Relaxed structures: TiTe2

The amount of Bi in strained TiTe2 was varied, by putting it in place of one Te atom in cells of 27, 12 and 6 atoms. In each cell the atoms and the lattice normal to the strained plane relaxed.

TiTe2 (P-3m1), under -1.6% of biaxial strain in the (0001) plane, relaxed in rev-vdW-DF2 (VASP):
{"group": "P-3m1", "cell": {"a": 3.693, "c": 6.591}, "sites": [["Te", "2d", "1/3", "2/3", 0.7349], ["Ti", "1a", 0, 0, 0]]}

TiTe2 (P-3m1), under -1.6% of biaxial strain in the (0001) plane, relaxed in r2SCAN+rVV10 (VASP):
{"group": "P-3m1", "cell": {"a": 3.693, "c": 6.801}, "sites": [["Te", "2d", "1/3", "2/3", 0.7438], ["Ti", "1a", 0, 0, 0]]}

TiTe2 (P-3m1), under -1.6% of biaxial strain in the (0001) plane, relaxed in LDA (CP2K):
{"group": "P-3m1", "cell": {"a": 3.693, "c": 6.429}, "sites": [["Te", "2d", "1/3", "2/3", 0.7355], ["Ti", "1a", 0, 0, 0]]}

Bi substituting for Te in TiTe2 (P-3m1), under -1.6% of biaxial strain in the (0001) plane, 5.56% Bi, relaxed in rev-vdW-DF2 (VASP):
{"group": "R3m", "cell": {"a": 11.079, "c": 19.81}, "sites": [["Bi", "3a", 0, 0, 0.5411], ["Te", "3a", 0, 0, 0.1993], ["Te", "3a", 0, 0, 0.8656], ["Te", "9b", 0.1105, 0.221, 0.0225], ["Te", "9b", 0.1108, 0.2216, 0.3559], ["Te", "9b", 0.111, 0.222, 0.6894], ["Te", "18c", 0.0004, 0.3319, 0.5328], ["Ti", "9b", 0.2205, 0.4411, 0.1092], ["Ti", "9b", 0.2217, 0.1109, 0.7774], ["Ti", "9b", 0.222, 0.444, 0.7782]]}

Bi substituting for Te in TiTe2 (P-3m1), under -1.6% of biaxial strain in the (0001) plane, 5.56% Bi, relaxed in LDA (CP2K):
{"group": "R3m", "cell": {"a": 11.079, "c": 19.264}, "sites": [["Bi", "3a", 0, 0, 0.5396], ["Te", "3a", 0, 0, 0.199], ["Te", "3a", 0, 0, 0.8658], ["Te", "9b", 0.1107, 0.2213, 0.0226], ["Te", "9b", 0.1107, 0.2214, 0.6892], ["Te", "9b", 0.1108, 0.2217, 0.3562], ["Te", "18c", 0.0004, 0.3325, 0.5327], ["Ti", "9b", 0.2208, 0.4417, 0.1097], ["Ti", "9b", 0.2218, 0.1109, 0.7776], ["Ti", "9b", 0.2219, 0.4437, 0.7779]]}

Bi substituting for Te in TiTe2 (P-3m1), under -1.6% of biaxial strain in the (0001) plane, 12.5% Bi, relaxed in rev-vdW-DF2 (VASP):
{"group": "P3m1", "cell": {"a": 7.386, "c": 6.614}, "sites": [["Bi", "1b", "1/3", "2/3", 0.291], ["Te", "1c", "2/3", "1/3", 0.73], ["Te", "3d", 0.1678, 0.3357, 0.7346], ["Te", "3d", 0.3321, 0.166, 0.2641], ["Ti", "1a", 0, 0, 0.9981], ["Ti", "3d", 0.5022, 0.0043, 0.9949]]}

Bi substituting for Te in TiTe2 (P-3m1), under -1.6% of biaxial strain in the (0001) plane, 12.5% Bi, relaxed in LDA (CP2K):
{"group": "P3m1", "cell": {"a": 7.386, "c": 6.431}, "sites": [["Bi", "1b", "1/3", "2/3", 0.2864], ["Te", "1c", "2/3", "1/3", 0.7314], ["Te", "3d", 0.168, 0.336, 0.7348], ["Te", "3d", 0.3317, 0.1658, 0.2638], ["Ti", "1a", 0, 0, 0.9978], ["Ti", "3d", 0.5019, 0.0038, 0.9962]]}

Bi substituting for Te in TiTe2 (P-3m1), under -1.6% of biaxial strain in the (0001) plane, 25% Bi, relaxed in rev-vdW-DF2 (VASP):
6
Lattice="-3.6929 0 0 1.8464 -3.1981 0 0 0 13.4408" pbc="T T T"
Te -1.846 -1.066 1.731
Bi 0 -2.132 4.784
Ti 0 0 6.863
Te -1.846 -1.066 8.568
Te 0 -2.132 11.674
Ti 0 0 13.422

Bi substituting for Te in TiTe2 (P-3m1), under -1.6% of biaxial strain in the (0001) plane, 25% Bi, relaxed in r2SCAN+rVV10 (VASP):
6
Lattice="-3.6929 0 0 1.8464 -3.1981 0 0 0 13.6867" pbc="T T T"
Te -1.846 -1.066 1.722
Bi 0 -2.132 4.913
Ti 0 0 6.987
Te -1.846 -1.066 8.682
Te 0 -2.132 11.93
Ti 0 0 13.67

Bi substituting for Te in TiTe2 (P-3m1), under -1.6% of biaxial strain in the (0001) plane, 25% Bi, relaxed in LDA (CP2K):
6
Lattice="-3.6929 0 0 1.8464 -3.1981 0 0 0 13.0306" pbc="T T T"
Ti 0 0 0
Te -1.846 -1.066 1.706
Bi 0 -2.132 4.638
Ti 0 0 6.62
Te -1.846 -1.066 8.282
Te 0 -2.132 11.33
